Computed properties of SnSO5 (C2/c)

The starting structure is a calculated one from the Alexandria database (agm005741191).

How was it computed?
VASP relaxed the cell in r2SCAN, with PBE PAW potentials (O, S, Sn_d), a 520 eV cutoff, Gaussian smearing of 0.02 eV. A copy was also relaxed with the hybrid HSE06 (VASP) and PBEsol (VASP).

Computing times, on virtual CPUs of a shared Intel Xeon server
Method | k-points | One run
r2SCAN (VASP) | 5×5×4 | 3.9 min on 2 CPUs
PBEsol (VASP) | 5×5×4 | 5.2 min on 1 CPU
r2SCAN0 (VASP) | 3×3×2 | 3.7 min on 8 CPUs
HSE06 (VASP) | 3×3×2 | 4.5 min on 16 CPUs
One run is the wall time to compute the 14-atom cell from scratch, at fixed geometry with those k-points, plus any analysis of its bands, orbitals and charges, which differs between methods. Semilocal runs correct the energies, forces and stresses of HSE06 (VASP) for a coarse k-mesh, and a single run's time leaves them out.

The formation energy's elemental references include the S8 molecule. The HSE06 k-mesh is coarse, which can put its gap about 0.05 eV off.

Where are the atoms?
data_SnSO5
_symmetry_space_group_name_H-M 'C2/c'
_symmetry_Int_Tables_number 15
_cell_length_a 6.987
_cell_length_b 8.264
_cell_length_c 7.098
_cell_angle_alpha 90
_cell_angle_beta 115.83
_cell_angle_gamma 90
loop_
_atom_site_label
_atom_site_fract_x
_atom_site_fract_y
_atom_site_fract_z
O1 0 0.0906 0.25
O2 0.0876 0.2353 0.6353
O3 0.3305 0.0598 0.1009
S1 0 0.663 0.25
Sn1 0 0 0

What does the calculation predict?
Property | r2SCAN | HSE06 | PBEsol
Band gap (eV) | 3.70 | 4.95 | 2.98
Formation energy (eV/atom) | −1.557 | −1.496 | −1.497
Volume per atom (Å³) | 13.17 | 13.29 | 13.25
Mean static permittivity | n/a | n/a | 8.6
Bulk modulus (GPa) | 67 | n/a | 61

In r2SCAN the valence edge is mainly O p; the conduction edge is mainly Sn s, O p and O s. TASK in the program GPAW has no result, as it didn't converge within the allowed steps. TASK in the program GPAW has no result, as it didn't converge within the allowed steps.

What is known of its stability?
At 0 K, PBEsol finds no imaginary vibration at the zone centre.